Computed properties of Ge5C3 (P3m1)

Ge5C3 was modelled from Ge5Si3 (P3m1; itself made from Ge by substitution) by replacing Si by C. Relaxed with PBE (VASP) in place of PBE (GPAW), this cell has proportions that differ by 2%, so its geometry is uncertain.

How was it computed?
Structure relaxed by PBE in the program GPAW. Relaxed separately: the machine-learned potential PET-OMat-S.

Computing times, on virtual CPUs of a shared server
Method | k-points | One run
PBE (GPAW) | 13×13×4 | 4.2 min on 2 CPUs
r2SCAN (GPAW) | 13×13×4 | 5.1 min on 4 CPUs
PET-OMat-S | n/a | under 1 s on 1 CPU
One run is the wall time to compute the 8-atom cell from scratch, at fixed geometry with those k-points, plus any analysis of its bands, orbitals and charges, which differs between methods.

The density of states is a broadened average over interpolated bands, and can be 20% or more from the value at the Fermi level itself. The formation energy's elemental references include diamond-cubic C.

Where are the atoms?
The crystal is trigonal (P3m1). Its primitive cell in JSON:
{"lattice_angstrom": [[1.677, 2.9047, 0.0], [1.677, -2.9047, 0.0], [0.0, 0.0, -12.1201]], "species": ["C", "C", "C", "Ge", "Ge", "Ge", "Ge", "Ge"], "fractional": [[0.0, 0.0, 0.4531], [0.0, 0.0, 0.5823], [0.6667, 0.3333, 0.8072], [0.0, 0.0, 0.8612], [0.0, 0.0, 0.0712], [0.3333, 0.6667, 0.3939], [0.6667, 0.3333, 0.6412], [0.3333, 0.6667, 0.19]]}

What does the calculation predict?
Property | Method and value
Formation energy (eV/atom) | PBE gives 0.567, PET-OMat-S gives 0.523
Volume per atom (Å³) | PBE gives 14.76, PET-OMat-S gives 14.69
Bulk modulus (GPa) | PET-OMat-S gives 108
Density of states at E_F (states/eV per atom) | PBE gives 0.26

It has no band gap in PBE, and the states at the Fermi level are mainly Ge p and Ge s.

What is known of its stability?
At 0 K, PET-OMat-S finds no imaginary vibration in a supercell of 32 atoms. In PBE it is unstable against its elements.